Relaxed structures: GeSi3C3Sn

A uniaxial stress strained GeSi3C3Sn along [100]. Positive strain is tensile. Indices refer to the conventional cell of the ordered crystal (Cm). The atoms and the rest of the lattice relaxed, so that the only stress is the imposed one.

GeSi3C3Sn (Cm), +1% uniaxial strain along [100], relaxed in PBEsol (GPAW):
{"group": "Cm", "cell": {"a": 6.855, "b": 6.88, "c": 5.759, "beta": 124.97}, "sites": [["C", "2a", 0.0374, 0.5, 0.0235], ["C", "4b", 0.4863, 0.2275, 0.4823], ["Ge", "2a", 0.4857, 0.5, 0.0148], ["Si", "2a", 0.0818, 0.5, 0.7216], ["Si", "4b", 0.137, 0.2811, 0.272], ["Sn", "2a", 0.1485, 0, 0.7313]]}

GeSi3C3Sn (Cm), +2% uniaxial strain along [100], relaxed in PBEsol (GPAW):
{"group": "Cm", "cell": {"a": 6.923, "b": 6.88, "c": 5.761, "beta": 125.34}, "sites": [["C", "2a", 0.4631, 0, 0.9771], ["C", "4b", 0.0136, 0.2724, 0.5179], ["Ge", "2a", 0.015, 0, 0.9865], ["Si", "2a", 0.4183, 0, 0.2781], ["Si", "4b", 0.3627, 0.219, 0.7275], ["Sn", "2a", 0.3509, 0.5, 0.2674]]}

GeSi3C3Sn (Cm), +3% uniaxial strain along [100], relaxed in PBEsol (GPAW):
{"group": "Cm", "cell": {"a": 6.991, "b": 6.881, "c": 5.763, "beta": 125.72}, "sites": [["C", "2a", 0.4636, 0, 0.9777], ["C", "4b", 0.0136, 0.2723, 0.5181], ["Ge", "2a", 0.0157, 0, 0.9877], ["Si", "2a", 0.4183, 0, 0.2779], ["Si", "4b", 0.3625, 0.2191, 0.7271], ["Sn", "2a", 0.3504, 0.5, 0.2662]]}

GeSi3C3Sn (Cm), +3% uniaxial strain along [100], other dimensions held, relaxed in PBEsol (GPAW):
{"group": "Cm", "cell": {"a": 6.991, "b": 6.881, "c": 5.813, "beta": 125.4}, "sites": [["C", "2a", 0.4637, 0, 0.978], ["C", "4b", 0.0132, 0.2723, 0.5177], ["Ge", "2a", 0.0157, 0, 0.9878], ["Si", "2a", 0.4179, 0, 0.2775], ["Si", "4b", 0.3628, 0.2191, 0.7277], ["Sn", "2a", 0.3507, 0.5, 0.266]]}
